Computed properties of HfTiBC (Pc)

This crystal was built from HfTiB2 (Pmc21; itself made from TiB by substitution) by making a 2 + 2 superlattice of B and C (100) planes (on the ordered crystal's own axes).

Method
We optimised the atoms and lattice with plane-wave PBEsol in VASP, keeping the symmetry. For comparison we relaxed it with the machine-learned potential PET-MAD-S 1.6.

Computing times, on virtual CPUs of a shared server
Method | k-points | One run
PBEsol (VASP) | 7×5×5 | 2.9 min on 6 CPUs
r2SCAN+rVV10 (VASP) | 7×5×5 | 4.5 min on 12 CPUs
PET-MAD-S 1.6 | n/a | under 1 s on 1 CPU
One run is the wall time to compute the 16-atom cell from scratch, at fixed geometry with those k-points, plus any analysis of its bands, orbitals and charges, which differs between methods.

The density of states is a broadened average over interpolated bands, and can be 20% or more from the value at the Fermi level itself. The formation energy's elemental references include diamond-cubic C.

Structure
The crystal is monoclinic (Pc). Its primitive cell in fractional coordinates:
a, b, c = 4.797, 5.932, 6.137 Å; α, β, γ = 90.03°, 90°, 90°
C 0.3061 0.0034 0.4837
C 0.1517 0.2469 0.5255
C 0.8483 0.2469 0.0255
C 0.6939 0.0034 0.9837
B 0.3216 0.496 0.4758
B 0.1388 0.7536 0.5305
B 0.8612 0.7536 0.0305
B 0.6784 0.496 0.9758
Ti 0.8916 0.0065 0.3175
Ti 0.8814 0.4938 0.3208
Ti 0.1084 0.0065 0.8175
Ti 0.1186 0.4938 0.8208
Hf 0.6207 0.2454 0.6726
Hf 0.6215 0.7544 0.6736
Hf 0.3793 0.2454 0.1726
Hf 0.3785 0.7544 0.1736

Properties
Formation energy (eV/atom): PBEsol gives −0.643, PET-MAD-S 1.6 gives −0.691
Volume per atom (Å³): PBEsol gives 10.91, PET-MAD-S 1.6 gives 11.23
Bulk modulus (GPa): PET-MAD-S 1.6 gives 198
Density of states within 0.4 eV of E_F (states/eV per atom): PBEsol gives 0.31

It has no band gap in PBEsol, and the states at the Fermi level are mainly Ti d and Hf d.

Stability
At 0 K, PET-MAD-S 1.6 finds no imaginary vibration in a supercell of 32 atoms.